Relaxed structures: Ga5Al3N6As2

In Ga5Al3N6As2, one As atom in 6 (next to 4 Ga) was replaced by S or Ge. All runs used one cell of 48 atoms, in which the atoms and the lattice relaxed.

Ga5Al3N6As2 (P3m1), relaxed in PBEsol:
{"group": "P3m1", "cell": {"a": 3.315, "c": 22.563}, "sites": [["Al", "1a", 0, 0, 0.111], ["Al", "1c", "2/3", "1/3", 0.2794], ["Al", "1c", "2/3", "1/3", 0.498], ["As", "1a", 0, 0, 0.778], ["As", "1c", "2/3", "1/3", 0.1698], ["Ga", "1a", 0, 0, 0.3883], ["Ga", "1a", 0, 0, 0.6079], ["Ga", "1a", 0, 0, 0.888], ["Ga", "1c", "2/3", "1/3", 0.0009], ["Ga", "1c", "2/3", "1/3", 0.7198], ["N", "1a", 0, 0, 0.0277], ["N", "1a", 0, 0, 0.3004], ["N", "1a", 0, 0, 0.5203], ["N", "1c", "2/3", "1/3", 0.4133], ["N", "1c", "2/3", "1/3", 0.6334], ["N", "1c", "2/3", "1/3", 0.9137]]}

Ga5Al3N6As2 (P3m1), relaxed in HSE06:
{"group": "P3m1", "cell": {"a": 3.333, "c": 22.357}, "sites": [["Al", "1a", 0, 0, 0.8881], ["Al", "1c", "2/3", "1/3", 0.502], ["Al", "1c", "2/3", "1/3", 0.7219], ["As", "1a", 0, 0, 0.2226], ["As", "1c", "2/3", "1/3", 0.8317], ["Ga", "1a", 0, 0, 0.1121], ["Ga", "1a", 0, 0, 0.3913], ["Ga", "1a", 0, 0, 0.612], ["Ga", "1c", "2/3", "1/3", 0.2787], ["Ga", "1c", "2/3", "1/3", 0.9986], ["N", "1a", 0, 0, 0.4793], ["N", "1a", 0, 0, 0.7002], ["N", "1a", 0, 0, 0.9723], ["N", "1c", "2/3", "1/3", 0.0864], ["N", "1c", "2/3", "1/3", 0.3659], ["N", "1c", "2/3", "1/3", 0.5868]]}

Ga5Al3N6As2 (P3m1), relaxed in HSE12s:
{"group": "P3m1", "cell": {"a": 3.321, "c": 22.282}, "sites": [["Al", "1a", 0, 0, 0.8884], ["Al", "1c", "2/3", "1/3", 0.502], ["Al", "1c", "2/3", "1/3", 0.7216], ["As", "1a", 0, 0, 0.2226], ["As", "1c", "2/3", "1/3", 0.8317], ["Ga", "1a", 0, 0, 0.1121], ["Ga", "1a", 0, 0, 0.3914], ["Ga", "1a", 0, 0, 0.6118], ["Ga", "1c", "2/3", "1/3", 0.2789], ["Ga", "1c", "2/3", "1/3", 0.9987], ["N", "1a", 0, 0, 0.4794], ["N", "1a", 0, 0, 0.6999], ["N", "1a", 0, 0, 0.9724], ["N", "1c", "2/3", "1/3", 0.0864], ["N", "1c", "2/3", "1/3", 0.366], ["N", "1c", "2/3", "1/3", 0.5868]]}

S substituting for As (next to 4 Ga) in Ga5Al3N6As2 (P3m1), 1 in 6, relaxed in r2SCAN:
{"group": "P31m", "cell": {"a": 5.66, "c": 22.88}, "sites": [["Al", "1a", 0, 0, 0.1108], ["Al", "2b", "1/3", "2/3", 0.1142], ["Al", "3c", 0, 0.3329, 0.2807], ["Al", "3c", 0, 0.3344, 0.4964], ["As", "2b", "1/3", "2/3", 0.7677], ["As", "3c", 0, 0.3291, 0.1718], ["Ga", "1a", 0, 0, 0.3885], ["Ga", "1a", 0, 0, 0.6028], ["Ga", "1a", 0, 0, 0.9001], ["Ga", "2b", "1/3", "2/3", 0.3883], ["Ga", "2b", "1/3", "2/3", 0.6049], ["Ga", "2b", "1/3", "2/3", 0.884], ["Ga", "3c", 0, 0.2676, 0.7164], ["Ga", "3c", 0, 0.343, 0.0023], ["N", "1a", 0, 0, 0.0294], ["N", "1a", 0, 0, 0.3005], ["N", "1a", 0, 0, 0.5156], ["N", "2b", "1/3", "2/3", 0.0334], ["N", "2b", "1/3", "2/3", 0.3001], ["N", "2b", "1/3", "2/3", 0.5163], ["N", "3c", 0, 0.3336, 0.4115], ["N", "3c", 0, 0.334, 0.6272], ["N", "3c", 0, 0.3471, 0.9188], ["S", "1a", 0, 0, 0.809]]}

S substituting for As (next to 4 Ga) in Ga5Al3N6As2 (P3m1), 1 in 6, relaxed in PBEsol:
{"group": "P31m", "cell": {"a": 5.641, "c": 22.996}, "sites": [["Al", "1a", 0, 0, 0.1094], ["Al", "2b", "1/3", "2/3", 0.1131], ["Al", "3c", 0, 0.3329, 0.2814], ["Al", "3c", 0, 0.3343, 0.4966], ["As", "2b", "1/3", "2/3", 0.7688], ["As", "3c", 0, 0.3283, 0.1724], ["Ga", "1a", 0, 0, 0.3888], ["Ga", "1a", 0, 0, 0.6027], ["Ga", "1a", 0, 0, 0.8995], ["Ga", "2b", "1/3", "2/3", 0.3886], ["Ga", "2b", "1/3", "2/3", 0.6047], ["Ga", "2b", "1/3", "2/3", 0.8843], ["Ga", "3c", 0, 0.2678, 0.7157], ["Ga", "3c", 0, 0.3426, 0.0018], ["N", "1a", 0, 0, 0.0282], ["N", "1a", 0, 0, 0.3012], ["N", "1a", 0, 0, 0.5161], ["N", "2b", "1/3", "2/3", 0.0325], ["N", "2b", "1/3", "2/3", 0.3008], ["N", "2b", "1/3", "2/3", 0.5167], ["N", "3c", 0, 0.3336, 0.412], ["N", "3c", 0, 0.3341, 0.6272], ["N", "3c", 0, 0.3468, 0.9184], ["S", "1a", 0, 0, 0.8084]]}

S substituting for As (next to 4 Ga) in Ga5Al3N6As2 (P3m1), 1 in 6, relaxed in r2SCAN+SOC:
{"group": "P31m", "cell": {"a": 5.66, "c": 22.879}, "sites": [["Al", "1a", 0, 0, 0.1108], ["Al", "2b", "1/3", "2/3", 0.1142], ["Al", "3c", 0, 0.3329, 0.2807], ["Al", "3c", 0, 0.3344, 0.4963], ["As", "2b", "1/3", "2/3", 0.7677], ["As", "3c", 0, 0.3291, 0.1718], ["Ga", "1a", 0, 0, 0.3885], ["Ga", "1a", 0, 0, 0.6028], ["Ga", "1a", 0, 0, 0.9001], ["Ga", "2b", "1/3", "2/3", 0.3883], ["Ga", "2b", "1/3", "2/3", 0.6049], ["Ga", "2b", "1/3", "2/3", 0.884], ["Ga", "3c", 0, 0.2675, 0.7164], ["Ga", "3c", 0, 0.343, 0.0023], ["N", "1a", 0, 0, 0.0295], ["N", "1a", 0, 0, 0.3005], ["N", "1a", 0, 0, 0.5156], ["N", "2b", "1/3", "2/3", 0.0335], ["N", "2b", "1/3", "2/3", 0.3001], ["N", "2b", "1/3", "2/3", 0.5163], ["N", "3c", 0, 0.3336, 0.4115], ["N", "3c", 0, 0.334, 0.6272], ["N", "3c", 0, 0.3471, 0.9188], ["S", "1a", 0, 0, 0.809]]}

S substituting for As (next to 4 Ga) in Ga5Al3N6As2 (P3m1), 1 in 6, relaxed in HSE06:
{"group": "P31m", "cell": {"a": 5.656, "c": 22.866}, "sites": [["Al", "1a", 0, 0, 0.1106], ["Al", "2b", "1/3", "2/3", 0.1141], ["Al", "3c", 0, 0.3329, 0.2812], ["Al", "3c", 0, 0.3343, 0.4963], ["As", "2b", "1/3", "2/3", 0.7679], ["As", "3c", 0, 0.329, 0.172], ["Ga", "1a", 0, 0, 0.3889], ["Ga", "1a", 0, 0, 0.6027], ["Ga", "1a", 0, 0, 0.8999], ["Ga", "2b", "1/3", "2/3", 0.3886], ["Ga", "2b", "1/3", "2/3", 0.6046], ["Ga", "2b", "1/3", "2/3", 0.8842], ["Ga", "3c", 0, 0.2689, 0.716], ["Ga", "3c", 0, 0.3428, 0.0024], ["N", "1a", 0, 0, 0.0293], ["N", "1a", 0, 0, 0.3008], ["N", "1a", 0, 0, 0.5155], ["N", "2b", "1/3", "2/3", 0.0333], ["N", "2b", "1/3", "2/3", 0.3005], ["N", "2b", "1/3", "2/3", 0.5161], ["N", "3c", 0, 0.3336, 0.4114], ["N", "3c", 0, 0.3341, 0.6268], ["N", "3c", 0, 0.3471, 0.9189], ["S", "1a", 0, 0, 0.8088]]}

Ge substituting for As (next to 4 Ga) in Ga5Al3N6As2 (P3m1), 1 in 6, relaxed in r2SCAN:
{"group": "P31m", "cell": {"a": 5.748, "c": 22.484}, "sites": [["Al", "1a", 0, 0, 0.112], ["Al", "2b", "1/3", "2/3", 0.1121], ["Al", "3c", 0, 0.3333, 0.2782], ["Al", "3c", 0, 0.3334, 0.4977], ["As", "2b", "1/3", "2/3", 0.7773], ["As", "3c", 0, 0.3332, 0.1689], ["Ga", "1a", 0, 0, 0.3877], ["Ga", "1a", 0, 0, 0.6081], ["Ga", "1a", 0, 0, 0.8871], ["Ga", "2b", "1/3", "2/3", 0.3877], ["Ga", "2b", "1/3", "2/3", 0.608], ["Ga", "2b", "1/3", "2/3", 0.888], ["Ga", "3c", 0, 0.3226, 0.7203], ["Ga", "3c", 0, 0.3336, 0.0013], ["Ge", "1a", 0, 0, 0.7801], ["N", "1a", 0, 0, 0.0286], ["N", "1a", 0, 0, 0.2997], ["N", "1a", 0, 0, 0.5203], ["N", "2b", "1/3", "2/3", 0.0288], ["N", "2b", "1/3", "2/3", 0.2997], ["N", "2b", "1/3", "2/3", 0.5202], ["N", "3c", 0, 0.3333, 0.413], ["N", "3c", 0, 0.3346, 0.9146], ["N", "3c", 0, 0.3347, 0.6335]]}

Ge substituting for As (next to 4 Ga) in Ga5Al3N6As2 (P3m1), 1 in 6, relaxed in PBEsol:
{"group": "P31m", "cell": {"a": 5.683, "c": 22.903}, "sites": [["Al", "1a", 0, 0, 0.1118], ["Al", "2b", "1/3", "2/3", 0.112], ["Al", "3c", 0, 0.3333, 0.2795], ["Al", "3c", 0, 0.3335, 0.4961], ["As", "2b", "1/3", "2/3", 0.7796], ["As", "3c", 0, 0.333, 0.1714], ["Ga", "1a", 0, 0, 0.3875], ["Ga", "1a", 0, 0, 0.6046], ["Ga", "1a", 0, 0, 0.8906], ["Ga", "2b", "1/3", "2/3", 0.3875], ["Ga", "2b", "1/3", "2/3", 0.6049], ["Ga", "2b", "1/3", "2/3", 0.8899], ["Ga", "3c", 0, 0.3197, 0.7162], ["Ga", "3c", 0, 0.3338, 0.0025], ["Ge", "1a", 0, 0, 0.7834], ["N", "1a", 0, 0, 0.03], ["N", "1a", 0, 0, 0.3006], ["N", "1a", 0, 0, 0.5182], ["N", "2b", "1/3", "2/3", 0.0303], ["N", "2b", "1/3", "2/3", 0.3006], ["N", "2b", "1/3", "2/3", 0.5184], ["N", "3c", 0, 0.3334, 0.4125], ["N", "3c", 0, 0.3341, 0.9171], ["N", "3c", 0, 0.3342, 0.6304]]}

Ge substituting for As (next to 4 Ga) in Ga5Al3N6As2 (P3m1), 1 in 6, relaxed in r2SCAN+SOC:
{"group": "P31m", "cell": {"a": 5.748, "c": 22.484}, "sites": [["Al", "1a", 0, 0, 0.112], ["Al", "2b", "1/3", "2/3", 0.1121], ["Al", "3c", 0, 0.3333, 0.2782], ["Al", "3c", 0, 0.3334, 0.4977], ["As", "2b", "1/3", "2/3", 0.7773], ["As", "3c", 0, 0.3332, 0.1689], ["Ga", "1a", 0, 0, 0.3877], ["Ga", "1a", 0, 0, 0.6081], ["Ga", "1a", 0, 0, 0.8871], ["Ga", "2b", "1/3", "2/3", 0.3877], ["Ga", "2b", "1/3", "2/3", 0.608], ["Ga", "2b", "1/3", "2/3", 0.888], ["Ga", "3c", 0, 0.3226, 0.7203], ["Ga", "3c", 0, 0.3336, 0.0013], ["Ge", "1a", 0, 0, 0.7801], ["N", "1a", 0, 0, 0.0286], ["N", "1a", 0, 0, 0.2997], ["N", "1a", 0, 0, 0.5203], ["N", "2b", "1/3", "2/3", 0.0288], ["N", "2b", "1/3", "2/3", 0.2997], ["N", "2b", "1/3", "2/3", 0.5202], ["N", "3c", 0, 0.3333, 0.413], ["N", "3c", 0, 0.3346, 0.9146], ["N", "3c", 0, 0.3346, 0.6335]]}

Ge substituting for As (next to 4 Ga) in Ga5Al3N6As2 (P3m1), 1 in 6, relaxed in HSE06:
{"group": "P31m", "cell": {"a": 5.747, "c": 22.459}, "sites": [["Al", "1a", 0, 0, 0.112], ["Al", "2b", "1/3", "2/3", 0.1122], ["Al", "3c", 0, 0.3333, 0.2781], ["Al", "3c", 0, 0.3334, 0.4975], ["As", "2b", "1/3", "2/3", 0.7775], ["As", "3c", 0, 0.3331, 0.1688], ["Ga", "1a", 0, 0, 0.3877], ["Ga", "1a", 0, 0, 0.608], ["Ga", "1a", 0, 0, 0.8875], ["Ga", "2b", "1/3", "2/3", 0.3877], ["Ga", "2b", "1/3", "2/3", 0.6078], ["Ga", "2b", "1/3", "2/3", 0.8883], ["Ga", "3c", 0, 0.3226, 0.7201], ["Ga", "3c", 0, 0.3337, 0.0017], ["Ge", "1a", 0, 0, 0.7803], ["N", "1a", 0, 0, 0.0284], ["N", "1a", 0, 0, 0.2998], ["N", "1a", 0, 0, 0.5203], ["N", "2b", "1/3", "2/3", 0.0287], ["N", "2b", "1/3", "2/3", 0.2998], ["N", "2b", "1/3", "2/3", 0.5201], ["N", "3c", 0, 0.3333, 0.413], ["N", "3c", 0, 0.3347, 0.6332], ["N", "3c", 0, 0.3348, 0.9148]]}

Ge substituting for As (next to 4 Ga) in Ga5Al3N6As2 (P3m1), 1 in 6, relaxed in HSE12s:
{"group": "P31m", "cell": {"a": 5.727, "c": 22.388}, "sites": [["Al", "1a", 0, 0, 0.1119], ["Al", "2b", "1/3", "2/3", 0.1121], ["Al", "3c", 0, 0.3333, 0.2783], ["Al", "3c", 0, 0.3334, 0.4975], ["As", "2b", "1/3", "2/3", 0.7774], ["As", "3c", 0, 0.3331, 0.1689], ["Ga", "1a", 0, 0, 0.3879], ["Ga", "1a", 0, 0, 0.6079], ["Ga", "1a", 0, 0, 0.8877], ["Ga", "2b", "1/3", "2/3", 0.3879], ["Ga", "2b", "1/3", "2/3", 0.6077], ["Ga", "2b", "1/3", "2/3", 0.8885], ["Ga", "3c", 0, 0.3229, 0.7199], ["Ga", "3c", 0, 0.3337, 0.0017], ["Ge", "1a", 0, 0, 0.7802], ["N", "1a", 0, 0, 0.0284], ["N", "1a", 0, 0, 0.3001], ["N", "1a", 0, 0, 0.5202], ["N", "2b", "1/3", "2/3", 0.0286], ["N", "2b", "1/3", "2/3", 0.3001], ["N", "2b", "1/3", "2/3", 0.52], ["N", "3c", 0, 0.3333, 0.413], ["N", "3c", 0, 0.3348, 0.633], ["N", "3c", 0, 0.3349, 0.9149]]}
